Relaxed structures: GaAlGeO5

In GaAlGeO5, one Ga atom in 4 (6-fold site) was replaced by Cd or Sn. All runs used one cell of 32 atoms, in which the atoms and the lattice relaxed.

Cd substituting for Ga (6-fold site) in GaAlGeO5 (Pc), 1 in 4, spin-polarized, relaxed in PBE:
32
Lattice="5.895 -0.0135 0.0067 -0.0187 8.2618 -0.1308 0.0095 -0.1323 8.3787" pbc="T T T"
Al 1.43 6.232 -0.067
O 2.858 2.819 0.802
O 4.393 8.076 0.889
O 2.891 5.607 1.027
O 1.45 8.092 0.973
Al 2.946 0.967 1.092
O 0.036 5.708 1.063
Ge 5.83 8.133 1.948
Ge 2.899 4.122 1.99
O 3.182 1.369 2.916
O 5.748 1.465 2.905
Ga 0.005 5.162 2.922
O 4.387 3.926 2.985
O 1.528 4.089 3.069
O 5.862 7.022 3.322
Al 4.413 2.255 3.959
Cd 1.521 1.884 4.174
O 5.807 5.319 4.939
O 1.5 8.104 5.231
O 3.18 2.593 5.29
O 5.708 2.602 5.283
Al -0.008 7.123 5.323
O 4.424 8.121 5.271
Ge 5.866 4.121 6.237
Ge 2.963 8.056 6.197
O 0.069 6.585 7.136
Ga 2.956 2.986 7.184
O 1.444 4.173 7.227
O 2.889 6.602 7.233
O 4.455 4.18 7.33
O 2.923 1.077 7.56
Ga 4.457 6.059 8.279

Sn substituting for Ga (6-fold site) in GaAlGeO5 (Pc), 1 in 4, relaxed in PBE:
32
Lattice="5.9393 -0.009 0.0098 -0.0123 8.2418 -0.0877 0.0139 -0.0896 8.3657" pbc="T T T"
Al 1.439 6.188 -0.059
O 2.912 2.814 0.81
O 4.426 8.048 0.932
O 1.469 8.091 1.003
Al 2.976 0.962 1.106
O 2.901 5.602 1.069
O 0.045 5.698 1.095
Ge 2.936 4.104 2.011
Ge 5.884 8.128 1.965
O 3.154 1.402 2.934
O 5.797 1.469 2.93
O 4.416 3.933 3.029
Ga 0.012 5.147 2.952
O 1.522 3.98 3.08
O 0.007 7.034 3.345
Al 4.438 2.25 3.992
Sn 1.537 1.894 4.182
O 5.9 5.337 4.964
O 1.531 -0.049 5.336
O 3.148 2.614 5.292
O 5.783 2.635 5.286
Al 5.935 7.131 5.344
O 4.463 8.153 5.274
Ge 3.014 8.089 6.236
Ge 5.914 4.145 6.277
O 0.081 6.636 7.147
Ga 2.996 3.041 7.189
O 2.916 6.617 7.233
O 1.458 4.22 7.265
O 4.493 4.236 7.357
O 2.965 1.117 7.556
Ga 4.501 6.099 8.305
